Computed properties of Zr3HfZn4 (P4/mmm)

This crystal was derived from Sc3HfZn4 (P4/mmm) by replacing Sc by Zr.

r2SCAN: meta-GGA DFT (our DFT code), gave the structure
PBEsol: plane-wave DFT (our DFT code), relaxed for itself
MACE-MPA-0: machine-learned potential, relaxed for itself
vdW-DF3-opt1: plane-wave DFT (Quantum ESPRESSO), relaxed for itself

Computing times, on virtual CPUs of a shared AMD EPYC server
Method | k-points | One run
r2SCAN (our DFT code) | 11×11×3 | 48 s on 1 CPU
PBEsol (our DFT code) | 11×11×3 | 35 s on 1 CPU
vdW-DF3-opt1 (Quantum ESPRESSO) | 11×11×3 | not given
r2SCAN+SOC (our DFT code) | 11×11×3 | 74 s on 2 CPUs
HSE06 (our DFT code) | 10×10×3 | 48 s on 8 CPUs
MACE-MPA-0 | n/a | under 1 s on 1 CPU
One run is the wall time to compute the 8-atom cell from scratch, at fixed geometry with those k-points, plus any analysis of its bands, orbitals and charges, which differs between methods.

vdW-DF3-opt1 is a nonlocal van der Waals functional of the third generation, whose exchange and kernel were fitted together to molecular dimers. The density of states is a broadened average over interpolated bands, and can be 20% or more from the value at the Fermi level itself.

Property | r2SCAN | PBEsol | MACE-MPA-0 | vdW-DF3-opt1
Formation energy (eV/atom) | −0.304 | −0.280 | −0.262 | −0.292
Volume per atom (Å³) | 18.17 | 17.70 | 18.40 | 17.69
Bulk modulus (GPa) | n/a | 121 | 106 | n/a
Density of states at E_F (states/eV per atom) | 0.25 | 0.27 | n/a | 0.27
Shear modulus (GPa) | n/a | 51 | 48 | n/a
Debye temperature from elasticity (K) | n/a | 317 | 308 | n/a
Highest phonon at Γ (cm⁻¹) | n/a | 196 | 185 | n/a

It has no band gap in r2SCAN. It has none in HSE06 either.

At 0 K, r2SCAN finds no imaginary vibration in a supercell of 256 atoms.

data_Zr3HfZn4
_symmetry_space_group_name_H-M 'P4/mmm'
_symmetry_Int_Tables_number 123
_cell_length_a 3.31
_cell_length_b 3.31
_cell_length_c 13.265
_cell_angle_alpha 90
_cell_angle_beta 90
_cell_angle_gamma 90
loop_
_atom_site_label
_atom_site_fract_x
_atom_site_fract_y
_atom_site_fract_z
Zr1 0 0 0
Zr2 0 0 0.2516
Zn1 0.5 0.5 0.1257
Zn2 0.5 0.5 0.3793
Hf1 0 0 0.5